Computed properties of Sr2AgAuCu2Si4 (C222)

This crystal was derived from SrAuCuSi2 (I-4m2) by replacing 50% of the Au by Ag in an ordered pattern.

How was it computed?
The geometry is from PBEsol (420 eV cutoff) under symmetry constraints. Values from the hybrid HSE06 and the machine-learned potential MACE-MPA-0 follow a separate relaxation.

Computing times, on virtual CPUs of a shared AMD EPYC server
Method | k-points | One run
PBEsol | 7×7×6 | 82 s on 1 CPU
r2SCAN | 7×7×6 | 91 s on 1 CPU
HSE06 | 7×7×6 | 79 s on 8 CPUs
HSE12s | 7×7×6 | 88 s on 8 CPUs
MACE-MPA-0 | n/a | under 1 s on 1 CPU
One run is the wall time to compute the 10-atom cell from scratch, at fixed geometry with those k-points, plus any analysis of its bands, orbitals and charges, which differs between methods.

HSE06 tends to make a metal's bands too wide and its moments too large, so a GGA is often nearer to measurement. The density of states is a broadened average over interpolated bands, and can be 20% or more from the value at the Fermi level itself.

Where are the atoms?
The crystal is orthorhombic (C222). Its primitive cell in JSON:
{"lattice_angstrom": [[-5.0439, 0.0, 2.9977], [-5.0439, 0.0, -2.9977], [0.0, -6.0119, 0.0]], "species": ["Si", "Si", "Si", "Si", "Cu", "Cu", "Sr", "Sr", "Ag", "Au"], "fractional": [[0.6176, 0.6193, 0.9973], [0.1193, 0.1176, 0.5027], [0.8807, 0.8824, 0.5027], [0.3824, 0.3807, 0.9973], [0.5, 0.0, 0.25], [0.0, 0.5, 0.75], [0.0, 0.0, 0.0009], [0.5, 0.5, 0.4991], [0.0, 0.5, 0.25], [0.5, 0.0, 0.75]]}

What does the calculation predict?
Formation energy (eV/atom): PBEsol gives −0.420, HSE06 gives −0.346, MACE-MPA-0 gives −0.363
Volume per atom (Å³): PBEsol gives 18.18, HSE06 gives 18.83, MACE-MPA-0 gives 19.11
Bulk modulus (GPa): PBEsol gives 93, HSE06 gives 84, MACE-MPA-0 gives 77
Density of states within 0.4 eV of E_F (states/eV per atom): PBEsol gives 0.32, HSE06 gives 0.27

It has no band gap in PBEsol. It has none in HSE06 or HSE12s either.

What is known of its stability?
At 0 K, PBEsol finds no imaginary vibration at the zone centre.